Crystal record: SbGaS2Se (Cm)

SbGaS2Se was derived from InGaS2Se (Cm; itself made from Ga2S3 by substitution) by replacing In by Sb.

Method
We optimised the atoms and lattice with plane-wave r2SCAN in VASP, keeping the symmetry. For comparison we relaxed it with the hybrid HSE06 (VASP) and PBEsol (GPAW).

Computing times, on virtual CPUs of a shared Intel Xeon server
Method | k-points | One run
r2SCAN (VASP) | 7×5×7 | not given
r2SCAN (GPAW) | 7×5×7 | 3.9 min on 8 CPUs
PBEsol (GPAW) | 7×5×7 | 2.4 min on 2 CPUs
MS2 (GPAW) | 7×5×7 | 9.2 min on 4 CPUs
TASK (GPAW) | 7×5×7 | 7.6 min on 2 CPUs
HSE12 (VASP) | 4×3×4 | not given
HSE06 (VASP) | 4×3×4 | not given
One run is the wall time to compute the 5-atom cell from scratch, at fixed geometry with those k-points, plus any analysis of its bands, orbitals and charges, which differs between methods. Semilocal runs correct the energies, forces and stresses of HSE06 (VASP) for a coarse k-mesh, and a single run's time leaves them out.

The cell's proportions changed by 51% as it relaxed. A machine-learned potential finds that this structure, once disturbed, distorts and gains at least 25 meV per atom. Spin-orbit coupling is left out of the properties listed below, though the crystal holds Sb. The formation energy's elemental references include the S8 molecule. The HSE06 k-mesh is coarse, which can put its gap about 0.05 eV off.

Structure
The crystal is monoclinic (Cm). Its primitive cell in fractional coordinates:
a, b, c = 3.682, 7.5, 7.467 Å; α, β, γ = 49.3°, 104.27°, 90°
S 0.3137 0.033 0.6273
S 0.6518 0.5965 0.3035
Ga 0.8378 0.1701 0.6755
Se 0.9964 0.191 0.9929
Sb 0.2004 0.7594 0.4008

Ga has 3 S at 2.25 to 2.43 and 1 Se at 2.40 Å; Sb has 2 S at 2.56 and 1 Se at 2.52 Å.

Properties
Property | r2SCAN | HSE06 | PBEsol
Band gap (eV) | 1.13 | 1.66 | 0.71
Formation energy (eV/atom) | −0.435 | −0.402 | −0.335
Volume per atom (Å³) | 29.57 | 30.36 | 27.72
Harmonic-mean electron mass (m_e) | 1.039 | 0.450 | n/a
Highest TO phonon at Γ (cm⁻¹) | n/a | n/a | 349

In r2SCAN the gap is indirect; the valence edge is mainly Se p; the conduction edge is mainly S p and Sb p.

Stability
At 0 K, r2SCAN finds it unstable against strain.